Relaxed structures: PbO2

Hydrostatic pressure was applied to PbO2. The atoms and the lattice relaxed at each pressure.

PbO2 (C2/m), relaxed in AM05 (VASP):
{"group": "C2/m", "cell": {"a": 15.668, "b": 3.399, "c": 5.126, "beta": 93.96}, "sites": [["O", "4i", 0.0702, 0.5, 0.8494], ["O", "4i", 0.0899, 0, 0.3458], ["O", "4i", 0.2304, 0, 0.714], ["Pb", "2a", 0, 0, 0], ["Pb", "4i", 0.1579, 0.5, 0.5351]]}

PbO2 (C2/m), relaxed in N12 (VASP):
{"group": "C2/m", "cell": {"a": 15.657, "b": 3.391, "c": 5.087, "beta": 93.12}, "sites": [["O", "4i", 0.0646, 0.5, 0.8289], ["O", "4i", 0.0942, 0, 0.3272], ["O", "4i", 0.2268, 0, 0.7067], ["Pb", "2a", 0, 0, 0], ["Pb", "4i", 0.1569, 0.5, 0.5279]]}

PbO2 (C2/m), relaxed in r2SCAN+SOC (our DFT code):
{"group": "C2/m", "cell": {"a": 15.565, "b": 3.391, "c": 5.02, "beta": 95.1}, "sites": [["O", "4i", 0.0697, 0.5, 0.8506], ["O", "4i", 0.0904, 0, 0.3503], ["O", "4i", 0.2333, 0, 0.7181], ["Pb", "2a", 0, 0, 0], ["Pb", "4i", 0.1586, 0.5, 0.5449]]}

PbO2 (C2/m), at 3 GPa, relaxed in r2SCAN (our DFT code) (doubtful: two programs disagree under PBEsol):
{"group": "C2/m", "cell": {"a": 15.495, "b": 3.397, "c": 4.768, "beta": 98.89}, "sites": [["O", "4i", 0.0754, 0.5, 0.8851], ["O", "4i", 0.0879, 0, 0.3903], ["O", "4i", 0.2459, 0, 0.7402], ["Pb", "2a", 0, 0, 0], ["Pb", "4i", 0.1633, 0.5, 0.5817]]}

PbO2 (C2/m), at 3 GPa, relaxed in PBEsol (our DFT code) (doubtful: two programs disagree under PBEsol):
{"group": "C2/m", "cell": {"a": 15.553, "b": 3.403, "c": 4.721, "beta": 98.75}, "sites": [["O", "4i", 0.0781, 0.5, 0.8992], ["O", "4i", 0.0858, 0, 0.4011], ["O", "4i", 0.2461, 0, 0.7437], ["Pb", "2a", 0, 0, 0], ["Pb", "4i", 0.1634, 0.5, 0.5815]]}

PbO2 (C2/m), at 3 GPa, relaxed in N12 (VASP):
{"group": "C2/m", "cell": {"a": 15.46, "b": 3.39, "c": 4.849, "beta": 97.64}, "sites": [["O", "4i", 0.0741, 0.5, 0.8751], ["O", "4i", 0.088, 0, 0.3774], ["O", "4i", 0.2416, 0, 0.7315], ["Pb", "2a", 0, 0, 0], ["Pb", "4i", 0.1613, 0.5, 0.5685]]}

PbO2 (C2/m), at 3 GPa, relaxed in r2SCAN+SOC (our DFT code):
{"group": "C2/m", "cell": {"a": 15.466, "b": 3.391, "c": 4.781, "beta": 98.76}, "sites": [["O", "4i", 0.0754, 0.5, 0.8843], ["O", "4i", 0.0877, 0, 0.3889], ["O", "4i", 0.2455, 0, 0.7394], ["Pb", "2a", 0, 0, 0], ["Pb", "4i", 0.1631, 0.5, 0.5803]]}

PbO2 (C2/m), at 3 GPa, relaxed in HSE06 (our DFT code):
{"group": "C2/m", "cell": {"a": 15.371, "b": 3.354, "c": 4.911, "beta": 96.62}, "sites": [["O", "4i", 0.0713, 0.5, 0.8598], ["O", "4i", 0.0897, 0, 0.3621], ["O", "4i", 0.238, 0, 0.7237], ["Pb", "2a", 0, 0, 0], ["Pb", "4i", 0.1601, 0.5, 0.5583]]}

PbO2 (C2/m), at 6 GPa, relaxed in r2SCAN (our DFT code):
{"group": "C2/m", "cell": {"a": 16.284, "b": 3.453, "c": 4.18, "beta": 104.31}, "sites": [["O", "4i", 0.061, 0.5, 0.8452], ["O", "4i", 0.1074, 0, 0.4137], ["O", "4i", 0.2347, 0.5, 0.224], ["Pb", "2a", 0, 0, 0], ["Pb", "4i", 0.1733, 0.5, 0.6625]]}

PbO2 (C2/m), at 6 GPa, relaxed in PBEsol (our DFT code):
{"group": "C2/m", "cell": {"a": 16.355, "b": 3.461, "c": 4.157, "beta": 104.25}, "sites": [["O", "4i", 0.0601, 0.5, 0.8406], ["O", "4i", 0.1083, 0, 0.4124], ["O", "4i", 0.2343, 0.5, 0.2237], ["Pb", "2a", 0, 0, 0], ["Pb", "4i", 0.1735, 0.5, 0.6638]]}

PbO2 (C2/m), at 6 GPa, relaxed in N12 (VASP):
{"group": "C2/m", "cell": {"a": 16.276, "b": 3.456, "c": 4.165, "beta": 104.28}, "sites": [["O", "4i", 0.0614, 0.5, 0.8493], ["O", "4i", 0.1068, 0, 0.4171], ["O", "4i", 0.2351, 0.5, 0.2244], ["Pb", "2a", 0, 0, 0], ["Pb", "4i", 0.1731, 0.5, 0.6618]]}

PbO2 (C2/m), at 6 GPa, relaxed in r2SCAN+SOC (our DFT code):
{"group": "C2/m", "cell": {"a": 16.265, "b": 3.446, "c": 4.185, "beta": 104.35}, "sites": [["O", "4i", 0.0609, 0.5, 0.8441], ["O", "4i", 0.1075, 0, 0.413], ["O", "4i", 0.2346, 0.5, 0.2239], ["Pb", "2a", 0, 0, 0], ["Pb", "4i", 0.1733, 0.5, 0.6628]]}

PbO2 (C2/m), at 6 GPa, relaxed in HSE06 (our DFT code):
{"group": "C2/m", "cell": {"a": 16.053, "b": 3.405, "c": 4.238, "beta": 104.3}, "sites": [["O", "4i", 0.0628, 0.5, 0.8522], ["O", "4i", 0.1056, 0, 0.414], ["O", "4i", 0.2362, 0.5, 0.2252], ["Pb", "2a", 0, 0, 0], ["Pb", "4i", 0.1732, 0.5, 0.6591]]}

PbO2 (C2/m), at 12 GPa, relaxed in r2SCAN (our DFT code):
{"group": "C2/m", "cell": {"a": 16.051, "b": 3.682, "c": 3.683, "beta": 103.26}, "sites": [["O", "4i", 0.0833, 0, 0.5839], ["O", "4i", 0.0833, 0.5, 0.0841], ["O", "4i", 0.25, 0.5, 0.25], ["Pb", "2a", 0, 0, 0], ["Pb", "4i", 0.1667, 0.5, 0.667]]}

PbO2 (C2/m), at 12 GPa, relaxed in PBEsol (our DFT code):
{"group": "C2/m", "cell": {"a": 16.059, "b": 3.688, "c": 3.683, "beta": 103.14}, "sites": [["O", "4i", 0.0833, 0.5, 0.0838], ["O", "4i", 0.0834, 0, 0.5833], ["O", "4i", 0.25, 0, 0.7501], ["Pb", "2a", 0, 0, 0], ["Pb", "4i", 0.1667, 0.5, 0.6669]]}

PbO2 (C2/m), at 12 GPa, relaxed in AM05 (VASP):
{"group": "C2/m", "cell": {"a": 16.077, "b": 3.692, "c": 3.686, "beta": 103.17}, "sites": [["O", "4i", 0.0833, 0, 0.5834], ["O", "4i", 0.0834, 0.5, 0.0831], ["O", "4i", 0.2499, 0, 0.7499], ["Pb", "2a", 0, 0, 0], ["Pb", "4i", 0.1667, 0.5, 0.6669]]}

PbO2 (C2/m), at 12 GPa, relaxed in N12 (VASP):
{"group": "C2/m", "cell": {"a": 16.022, "b": 3.674, "c": 3.679, "beta": 103.22}, "sites": [["O", "4i", 0.0833, 0.5, 0.0847], ["O", "4i", 0.0833, 0, 0.5849], ["O", "4i", 0.2499, 0.5, 0.2502], ["Pb", "2a", 0, 0, 0], ["Pb", "4i", 0.1667, 0.5, 0.6674]]}

PbO2 (C2/m), at 12 GPa, relaxed in r2SCAN+SOC (our DFT code):
{"group": "C2/m", "cell": {"a": 16.039, "b": 3.678, "c": 3.682, "beta": 103.21}, "sites": [["O", "4i", 0.0833, 0, 0.5828], ["O", "4i", 0.0833, 0.5, 0.083], ["O", "4i", 0.25, 0.5, 0.2498], ["Pb", "2a", 0, 0, 0], ["Pb", "4i", 0.1667, 0.5, 0.6665]]}
